Relaxed structures: Li2NbVSe4

In Li2NbVSe4, every Se atom was replaced by S or Te. Each began in the structure of Li2NbVSe4, and the atoms and the lattice relaxed within its symmetry.

Li2NbVSe4 (P-6m2), relaxed in r2SCAN (GPAW):
{"group": "P-6m2", "cell": {"a": 3.479, "c": 13.497}, "sites": [["Li", "2g", 0, 0, 0.2537], ["Nb", "1a", 0, 0, 0], ["Se", "2h", "1/3", "2/3", 0.1237], ["Se", "2i", "2/3", "1/3", 0.3859], ["V", "1b", 0, 0, 0.5]]}

Li2NbVSe4 (P-6m2), relaxed in r2SCAN-L (VASP):
{"group": "P-6m2", "cell": {"a": 3.483, "c": 13.382}, "sites": [["Li", "2g", 0, 0, 0.2532], ["Nb", "1a", 0, 0, 0], ["Se", "2h", "1/3", "2/3", 0.1256], ["Se", "2i", "2/3", "1/3", 0.3844], ["V", "1b", 0, 0, 0.5]]}

Li2NbVS4 (P-6m2), relaxed in r2SCAN-L (VASP):
{"group": "P-6m2", "cell": {"a": 3.312, "c": 12.701}, "sites": [["Li", "2g", 0, 0, 0.2501], ["Nb", "1a", 0, 0, 0], ["S", "2h", "1/3", "2/3", 0.1252], ["S", "2i", "2/3", "1/3", 0.3851], ["V", "1b", 0, 0, 0.5]]}

Li2NbVTe4 (P-6m2), relaxed in r2SCAN (GPAW):
{"group": "P-6m2", "cell": {"a": 3.749, "c": 14.707}, "sites": [["Li", "2g", 0, 0, 0.2529], ["Nb", "1a", 0, 0, 0], ["Te", "2h", "1/3", "2/3", 0.1212], ["Te", "2i", "2/3", "1/3", 0.387], ["V", "1b", 0, 0, 0.5]]}

Li2NbVTe4 (P-6m2), relaxed in r2SCAN-L (VASP):
{"group": "P-6m2", "cell": {"a": 3.749, "c": 14.586}, "sites": [["Li", "2g", 0, 0, 0.253], ["Nb", "1a", 0, 0, 0], ["Te", "2h", "1/3", "2/3", 0.1231], ["Te", "2i", "2/3", "1/3", 0.3855], ["V", "1b", 0, 0, 0.5]]}

Li2NbVS4 (P-6m2), held on the lattice of Li2NbVSe4, relaxed in PBEsol (VASP):
{"group": "P-6m2", "cell": {"a": 3.426, "c": 13.4}, "sites": [["Li", "2g", 0, 0, 0.2534], ["Nb", "1a", 0, 0, 0], ["S", "2h", "1/3", "2/3", 0.1164], ["S", "2i", "2/3", "1/3", 0.3927], ["V", "1b", 0, 0, 0.5]]}

Li2NbVS4 (P-6m2), held on the lattice of Li2NbVSe4, relaxed in r2SCAN (GPAW):
{"group": "P-6m2", "cell": {"a": 3.479, "c": 13.496}, "sites": [["Li", "2g", 0, 0, 0.2531], ["Nb", "1a", 0, 0, 0], ["S", "2h", "1/3", "2/3", 0.116], ["S", "2i", "2/3", "1/3", 0.3922], ["V", "1b", 0, 0, 0.5]]}

Li2NbVS4 (P-6m2), held on the lattice of Li2NbVSe4, relaxed in r2SCAN-L (VASP):
{"group": "P-6m2", "cell": {"a": 3.483, "c": 13.382}, "sites": [["Li", "2g", 0, 0, 0.2532], ["Nb", "1a", 0, 0, 0], ["S", "2h", "1/3", "2/3", 0.1175], ["S", "2i", "2/3", "1/3", 0.3911], ["V", "1b", 0, 0, 0.5]]}
